Relaxed structures: Ta3AlC2

In Ta3AlC2, one C atom in 16 was replaced by B, N or O. All runs used one cell of 48 atoms, in which the atoms and the lattice relaxed.

B substituting for C in Ta3AlC2 (P63/mmc), 1 in 16, relaxed in PBE:
{"group": "P3m1", "cell": {"a": 6.217, "c": 19.237}, "sites": [["Al", "1c", "2/3", "1/3", 0.2498], ["Al", "1c", "2/3", "1/3", 0.7499], ["Al", "3d", 0.1665, 0.333, 0.7499], ["Al", "3d", 0.1673, 0.3347, 0.2501], ["B", "1a", 0, 0, 0.4304], ["C", "1a", 0, 0, 0.0683], ["C", "1b", "1/3", "2/3", 0.5694], ["C", "1b", "1/3", "2/3", 0.9316], ["C", "3d", 0.3333, 0.1667, 0.9316], ["C", "3d", 0.3343, 0.1671, 0.5689], ["C", "3d", 0.5, 0.0001, 0.0683], ["C", "3d", 0.5003, 0.0005, 0.4314], ["Ta", "1a", 0, 0, 0.634], ["Ta", "1a", 0, 0, 0.866], ["Ta", "1b", "1/3", "2/3", 0.1336], ["Ta", "1b", "1/3", "2/3", 0.3666], ["Ta", "1c", "2/3", "1/3", 0.0001], ["Ta", "1c", "2/3", "1/3", 0.4998], ["Ta", "3d", 0.1666, 0.3333, 0], ["Ta", "3d", 0.167, 0.3341, 0.5003], ["Ta", "3d", 0.3332, 0.1666, 0.1339], ["Ta", "3d", 0.3371, 0.1685, 0.3657], ["Ta", "3d", 0.5, 0, 0.866], ["Ta", "3d", 0.5002, 0.0003, 0.6341]]}

N substituting for C in Ta3AlC2 (P63/mmc), 1 in 16, relaxed in PBE:
{"group": "P3m1", "cell": {"a": 6.2, "c": 19.244}, "sites": [["Al", "1c", "2/3", "1/3", 0.25], ["Al", "1c", "2/3", "1/3", 0.7501], ["Al", "3d", 0.1667, 0.3334, 0.7499], ["Al", "3d", 0.1668, 0.3337, 0.25], ["C", "1a", 0, 0, 0.0683], ["C", "1b", "1/3", "2/3", 0.5683], ["C", "1b", "1/3", "2/3", 0.9316], ["C", "3d", 0.0007, 0.5004, 0.4318], ["C", "3d", 0.3334, 0.1667, 0.9316], ["C", "3d", 0.3335, 0.1668, 0.5682], ["C", "3d", 0.5, 0.0001, 0.0683], ["N", "1a", 0, 0, 0.433], ["Ta", "1a", 0, 0, 0.6332], ["Ta", "1a", 0, 0, 0.8659], ["Ta", "1b", "1/3", "2/3", 0.1341], ["Ta", "1b", "1/3", "2/3", 0.3666], ["Ta", "1c", "2/3", "1/3", 0.4997], ["Ta", "1c", "2/3", "1/3", 0.9999], ["Ta", "3d", 0, 0.5, 0.8659], ["Ta", "3d", 0.0003, 0.5001, 0.6334], ["Ta", "3d", 0.1666, 0.3333, 0.9999], ["Ta", "3d", 0.1681, 0.3362, 0.501], ["Ta", "3d", 0.3334, 0.1667, 0.134], ["Ta", "3d", 0.3336, 0.1668, 0.3657]]}

O substituting for C in Ta3AlC2 (P63/mmc), 1 in 16, relaxed in PBE:
{"group": "P3m1", "cell": {"a": 6.207, "c": 19.25}, "sites": [["Al", "1c", "2/3", "1/3", 0.2488], ["Al", "1c", "2/3", "1/3", 0.7503], ["Al", "3d", 0.1664, 0.3328, 0.75], ["Al", "3d", 0.1673, 0.3346, 0.2496], ["C", "1a", 0, 0, 0.068], ["C", "1b", "1/3", "2/3", 0.5705], ["C", "1b", "1/3", "2/3", 0.9314], ["C", "3d", 0.0001, 0.5001, 0.068], ["C", "3d", 0.001, 0.5005, 0.432], ["C", "3d", 0.3334, 0.1667, 0.9314], ["C", "3d", 0.3335, 0.1668, 0.5684], ["O", "1a", 0, 0, 0.434], ["Ta", "1a", 0, 0, 0.6325], ["Ta", "1a", 0, 0, 0.8658], ["Ta", "1b", "1/3", "2/3", 0.1333], ["Ta", "1b", "1/3", "2/3", 0.3674], ["Ta", "1c", "2/3", "1/3", 0.4997], ["Ta", "1c", "2/3", "1/3", 0.9999], ["Ta", "3d", 0.0001, 0.5001, 0.6334], ["Ta", "3d", 0.1666, 0.3332, 0.9997], ["Ta", "3d", 0.1732, 0.3463, 0.5033], ["Ta", "3d", 0.3333, 0.1666, 0.1337], ["Ta", "3d", 0.3431, 0.1716, 0.3641], ["Ta", "3d", 0.5001, 0.0001, 0.8658]]}
